Computed properties of RuBC (Pmm2)

This crystal was modelled from RuB2 (Pmmn) by making a 1 + 1 superlattice of B and C (100) planes.

Method
The geometry is from r2SCAN (VASP, 520 eV cutoff) under symmetry constraints. Single-point runs followed with the hybrid HSE06 (VASP) and RPA@r2SCAN (VASP). Values from PBEsol (VASP) follow a separate relaxation.

Computing times, on virtual CPUs of a shared Intel Xeon server
Method | k-points | One run
r2SCAN (VASP) | 13×9×8 | not given
r2SCAN (GPAW) | 13×9×8 | 2.7 min on 8 CPUs
PBEsol (VASP) | 13×9×8 | not given
revTPSS (VASP) | 13×9×8 | not given
TM (VASP) | 13×9×8 | not given
HSE06 (VASP) | 12×8×8 | not given
RPA@r2SCAN (VASP) | n/a | not given
PBEsol+DMFT (w2dynamics) | 18×12×10 | not given
One run is the wall time to compute the 6-atom cell from scratch, at fixed geometry with those k-points, plus any analysis of its bands, orbitals and charges, which differs between methods. HSE06 (VASP) takes its exact exchange from every second k-point along each axis. The RPA's time for a cell covers about twenty starts of its program, on the primitive cell and several k-meshes, which count as one run. DMFT's k-points and times are for primitive cells, which can have fewer atoms, and one run covers its bands and all the iterations of its loop.

A machine-learned potential finds that this structure, once disturbed, distorts and gains at least 127 meV per atom. The formation energy's elemental references include diamond-cubic C. The RPA's numerical error is about 5 meV per atom in a crystal with a clear gap and 15 in one without, or at times three times that, so it doesn't resolve smaller differences. HSE06 tends to make a metal's bands too wide and its moments too large, so a GGA is often nearer to measurement. The density of states is a broadened average over interpolated bands, and can be 20% or more from the value at the Fermi level itself.

Structure
The crystal is orthorhombic, Pmm2 (No. 25), with a = 2.737 Å, b = 4.645 Å, c = 4.183 Å. Its sites are C 2h (1/2, 0.336, 0.552); B 2g (0, 0.192, 0.440); Ru 1d (1/2, 1/2, 0.070), 1a (0, 0, 0.947).

Properties
Formation energy (eV/atom): r2SCAN gives 0.365, PBEsol gives 0.359, RPA@r2SCAN gives 0.387
Volume per atom (Å³): r2SCAN gives 8.86, PBEsol gives 8.58
Density of states within 0.4 eV of E_F (states/eV per atom): r2SCAN gives 0.64, HSE06 gives 0.44, PBEsol gives 0.67

It has no band gap in r2SCAN, and the states at the Fermi level are mainly Ru d. It has none in HSE06 either. Dynamical mean-field theory (PBEsol+DMFT in w2dynamics; U = 4.7 eV and J = 0.62 eV on Ru d) describes the paramagnet at 600 K. Such results depend on U and J. The paramagnet is a Fermi liquid. It has a mass enhancement of 1.2 and no large unscreened d moment.

Stability
At 0 K, the machine-learned potential MACE-MPA-0 finds it unstable, with imaginary vibration in a supercell of 48 atoms (down to 57i cm⁻¹). In r2SCAN it is unstable against its elements.